Relaxed structures: ZnSiCS

The outermost plane of S on both faces of a (11-20) film of ZnSiCS was replaced by O, Se or Te. The film has 20 atoms in its cell. They relaxed, at the in-plane lattice that an earlier step gave it.

A (11-20) film of ZnSiCS, about 8 Å thick (on the ordered crystal's own axes), relaxed in PBEsol (VASP):
20
Lattice="6.1824 0 0 -1.7609 5.4369 0 0 0 19.5991" pbc="T T F"
S -0.491 4.891 5.956
Zn 4.901 2.837 6.521
C 3.215 1.93 6.736
Si 3.05 0.193 6.957
Zn 4.235 5.288 7.934
S 0.275 2.075 8.006
Si 2.412 2.704 8.172
C 2.276 4.639 8.191
Si 3.325 0.05 9.8
C 3.088 1.974 9.8
Zn 5.062 2.521 9.8
S -0.597 4.787 9.8
Si 2.412 2.704 11.427
C 2.276 4.639 11.408
S 0.275 2.075 11.593
Zn 4.235 5.288 11.665
Si 3.05 0.193 12.642
C 3.215 1.93 12.863
Zn 4.901 2.837 13.079
S -0.491 4.891 13.643

A (11-20) film of ZnSiCS, about 8 Å thick (on the ordered crystal's own axes), with O for the outermost S, relaxed in PBEsol (VASP):
20
Lattice="6.1824 0 0 -1.7609 5.4369 0 0 0 20.6932" pbc="T T F"
O -0.282 4.824 7.147
Zn 4.879 2.937 7.158
C 3.193 1.913 7.273
Si 2.888 0.159 7.532
S 0.278 2.065 8.526
Zn 4.22 5.302 8.528
Si 2.412 2.716 8.713
C 2.272 4.65 8.717
Si 3.342 0.051 10.347
C 3.08 1.98 10.347
Zn 5.065 2.511 10.347
S -0.586 4.774 10.347
Si 2.412 2.716 11.981
C 2.272 4.65 11.976
S 0.278 2.065 12.167
Zn 4.22 5.302 12.165
Si 2.888 0.159 13.162
C 3.193 1.913 13.42
Zn 4.879 2.937 13.535
O -0.282 4.824 13.546

A (11-20) film of ZnSiCS, about 8 Å thick (on the ordered crystal's own axes), with Se for the outermost S, relaxed in PBEsol (VASP):
20
Lattice="6.1824 0 0 -1.7609 5.4369 0 0 0 20.6932" pbc="T T F"
Se -0.516 4.909 6.306
Zn 4.897 2.802 7.035
C 3.206 1.934 7.286
Si 3.088 0.198 7.497
Zn 4.238 5.288 8.472
S 0.271 2.082 8.552
Si 2.413 2.705 8.723
C 2.279 4.639 8.747
Si 3.323 0.05 10.347
C 3.087 1.972 10.347
Zn 5.059 2.522 10.347
S -0.6 4.789 10.347
C 2.279 4.639 11.946
Si 2.413 2.705 11.97
S 0.271 2.082 12.142
Zn 4.238 5.288 12.221
Si 3.088 0.198 13.196
C 3.206 1.934 13.407
Zn 4.897 2.802 13.658
Se -0.516 4.909 14.387

A (11-20) film of ZnSiCS, about 8 Å thick (on the ordered crystal's own axes), with Te for the outermost S, relaxed in PBEsol (VASP):
20
Lattice="6.1824 0 0 -1.7609 5.4369 0 0 0 20.6932" pbc="T T F"
Te -0.54 4.917 6.016
Zn 4.891 2.737 6.985
C 3.18 1.938 7.288
Si 3.133 0.201 7.485
S 0.264 2.098 8.549
Zn 4.245 5.294 8.454
Si 2.418 2.714 8.73
C 2.287 4.644 8.758
Si 3.323 0.055 10.347
C 3.087 1.974 10.347
Zn 5.056 2.531 10.347
S -0.602 4.8 10.347
C 2.287 4.644 11.935
Si 2.418 2.714 11.963
S 0.264 2.098 12.144
Zn 4.245 5.294 12.239
Si 3.133 0.201 13.208
C 3.18 1.938 13.406
Zn 4.891 2.737 13.708
Te -0.54 4.917 14.677
